Relaxed structures: In2O3

In In2O3, every In atom was replaced by Ti or Ga. Each began in the structure of In2O3, and the atoms and the lattice relaxed within its symmetry.

Ti2O3 (R-3c), held on the lattice of In2O3, relaxed in PBEsol (VASP):
{"group": "R-3c", "cell": {"a": 5.518, "c": 14.55}, "sites": [["O", "18e", 0, 0.2938, 0.75], ["Ti", "12c", 0, 0, 0.1651]]}
